Relaxed structures: OsSbTe

In OsSbTe, a fraction x of the Te atoms was replaced by S. Every composition used one cell of 12 atoms with 4 of these sites, and the atoms and the lattice relaxed.

OsSbTe (P21/c), relaxed in HSE06 (VASP):
{"group": "P2_1/c", "cell": {"a": 6.606, "b": 6.524, "c": 6.677, "beta": 113.68}, "sites": [["Os", "4e", 0.223, 0.5006, 0.7036], ["Sb", "4e", 0.3594, 0.639, 0.1147], ["Te", "4e", 0.1536, 0.1337, 0.8158]]}

OsSbTe (P21/c), relaxed in PBEsol (VASP):
{"group": "P2_1/c", "cell": {"a": 6.625, "b": 6.529, "c": 6.698, "beta": 113.99}, "sites": [["Os", "4e", 0.2232, 0.5011, 0.7034], ["Sb", "4e", 0.3603, 0.6409, 0.1139], ["Te", "4e", 0.1535, 0.1349, 0.8156]]}

Os4Sb4Te3S (P1), relaxed in PBEsol (VASP):
12
Lattice="6.5334 -0.054 -0.0013 -0.0528 6.4459 0.0435 -2.6421 0.0629 6.0447" pbc="T T T"
Sb 2.028 4.125 0.71
Os 0.958 0.034 1.135
Te 5.022 5.553 1.152
Os 4.282 3.193 1.816
Te 0.16 2.358 1.93
Sb 3.178 0.891 2.322
Sb 0.626 5.607 3.792
Te 3.672 4.087 4.167
Os -0.477 3.163 4.306
Os 3.063 0.049 4.808
S -1.222 0.915 4.968
Sb 1.794 2.308 5.372

Os4Sb4Te3S (P1), relaxed in r2SCAN (VASP):
12
Lattice="6.5693 -0.0507 0.0169 -0.0494 6.4811 0.039 -2.6398 0.0574 6.0822" pbc="T T T"
Sb 2.034 4.136 0.725
Os 0.959 0.032 1.164
Te 5.057 5.585 1.158
Os 4.309 3.212 1.83
Te 0.158 2.372 1.951
Sb 3.205 0.89 2.343
Sb 0.645 5.638 3.82
Te 3.718 4.107 4.196
Os -0.454 3.197 4.337
Os 3.085 0.044 4.847
S -1.216 0.901 5.011
Sb 1.829 2.332 5.407

Os2Sb2TeS (P-1), relaxed in PBEsol (VASP):
{"group": "P-1", "cell": {"a": 6.349, "b": 6.44, "c": 6.487, "alpha": 66.8, "beta": 87.61, "gamma": 87.9}, "sites": [["Os", "2i", 0.015, 0.2144, 0.7906], ["Os", "2i", 0.4995, 0.7901, 0.6911], ["S", "2i", 0.3656, 0.1427, 0.6782], ["Sb", "2i", 0.1473, 0.6337, 0.6128], ["Sb", "2i", 0.368, 0.6507, 0.1236], ["Te", "2i", 0.1359, 0.1584, 0.1827]]}

Os4Sb4TeS3 (P1), relaxed in PBEsol (VASP):
12
Lattice="6.3245 0.0627 0.0754 0.0612 6.2491 -0.0495 -2.4868 -0.0721 5.8464" pbc="T T T"
Sb 1.931 3.943 0.731
Te 4.94 5.449 1.089
Os 0.877 0.125 1.151
Os 4.278 3.145 1.845
S 0.145 2.266 1.864
Sb 3.074 0.924 2.286
Sb 0.75 5.393 3.631
S 3.759 3.954 4.011
Os -0.393 2.994 4.069
Os 3.146 6.183 4.626
S -1.073 0.785 4.788
Sb 1.96 2.276 5.144

Os4Sb4TeS3 (P1), relaxed in r2SCAN (VASP):
12
Lattice="6.3577 0.0584 0.085 0.0569 6.2855 -0.0463 -2.4914 -0.0675 5.8827" pbc="T T T"
Sb 1.943 3.962 0.739
Te 4.972 5.477 1.104
Os 0.887 0.112 1.17
S 0.147 2.29 1.88
Os 4.298 3.161 1.857
Sb 3.103 0.915 2.303
Sb 0.75 5.436 3.66
S 3.782 3.968 4.042
Os -0.386 3.029 4.102
Os 3.15 6.232 4.667
S -1.078 0.782 4.823
Sb 1.972 2.293 5.182

OsSbS (P21/c), relaxed in HSE06 (VASP):
{"group": "P2_1/c", "cell": {"a": 6.192, "b": 6.134, "c": 6.209, "beta": 111.38}, "sites": [["Os", "4e", 0.2046, 0.0134, 0.1972], ["S", "4e", 0.1476, 0.1307, 0.8184], ["Sb", "4e", 0.3501, 0.6295, 0.127]]}
